Computed properties of RbKMn2F6 (I-42m)

This crystal was modelled from KMnF3 (I4/mcm) by replacing 50% of the K by Rb in an ordered pattern.

How was it computed?
We optimised the atoms and lattice with plane-wave PBEsol in VASP, keeping the symmetry. We then ran the hybrid HSE06 (VASP) on the result.

Computing times, on virtual CPUs of a shared Intel Xeon server
Method | k-points | One run
PBEsol (VASP) | 6×6×6 | not given
r2SCAN (VASP) | 6×6×6 | not given
TASK (VASP) | 6×6×6 | not given
DD-RSH-CAM (VASP) | 3×3×3 | not given
HSE06 (VASP) | 3×3×3 | not given
RPA@r2SCAN (VASP) | n/a | not given
PBEsol+DMFT (w2dynamics) | 8×8×8 | 8.1 min on 8 CPUs
One run is the wall time to compute the 10-atom cell from scratch, at fixed geometry with those k-points, plus any analysis of its bands, orbitals and charges, which differs between methods. One run of DD-RSH-CAM (VASP) leaves out the run for its permittivity. The RPA's time for a cell covers about twenty starts of its program, on the primitive cell and several k-meshes, which count as one run. DMFT's k-points and times are for primitive cells, which can have fewer atoms, and one run covers its bands and all the iterations of its loop.

The formation energy's elemental references include antiferromagnetic fcc Mn. Bulk RbKMn2F6 was computed with parallel spins. At its relaxed geometry under PBEsol, one antiparallel start ends about 85 meV per magnetic atom lower, so the moment, gap and stability given are not the ground state's.

What does the calculation predict?
Method | Band gap (eV) | Formation energy (eV/atom) | Spin moment per atom (μB) | Volume per atom (Å³)
PBEsol | 1.24 | −2.528 | 1.00 | 14.85
HSE06 | 3.93 | n/a | 1.00 | n/a

In PBEsol the valence edge is mainly Mn d and F p. The hybrid DD-RSH-CAM in the program VASP disagrees on the band gap, giving 8.08 eV. Dynamical mean-field theory (PBEsol+DMFT in w2dynamics; U = 6.8 eV and J = 0.76 eV on Mn d; a static U of 12 eV on F p) describes the paramagnet at 600 K. Such results depend on U and J, and a gap is typically 0.6 eV off. The paramagnet is an insulator, whose gap is set by a wide band with few states. It has a gap of about 6.0 eV and unscreened d moments of up to 4.9 μB.

What is known of its stability?
At 0 K, the machine-learned potential PET-OMat-S+D3(BJ) finds it unstable, with imaginary vibration at the zone centre (down to 26i cm⁻¹). The RPA's numerical error is about 5 meV per atom in a crystal with a clear gap and 15 in one without (40 in a magnetic metal), or at times three times that, so it doesn't resolve smaller differences. Its formation energies count from magnetic elements whose own energies can be 0.1 to 0.2 eV per atom off. In RPA@r2SCAN (VASP), at the PBEsol geometry and so with some strain energy, this crystal's formation energy from the elements is −3.012 eV/atom.

Where are the atoms?
The crystal is tetragonal (I-42m). Its primitive cell in JSON:
{"lattice_angstrom": [[4.2039, -2.9715, 2.9715], [4.2039, 2.9715, -2.9715], [-4.2039, 2.9715, 2.9715]], "species": ["F", "F", "F", "F", "F", "F", "Rb", "K", "Mn", "Mn"], "fractional": [[0.25, 0.25, 0.0], [0.75, 0.75, 0.0], [0.7425, 0.2425, 0.9886], [0.2539, 0.7539, 0.0114], [0.2461, 0.2575, 0.5], [0.7575, 0.7461, 0.5], [0.75, 0.25, 0.5], [0.25, 0.75, 0.5], [0.0, 0.0, 0.0], [0.5, 0.5, 0.0]]}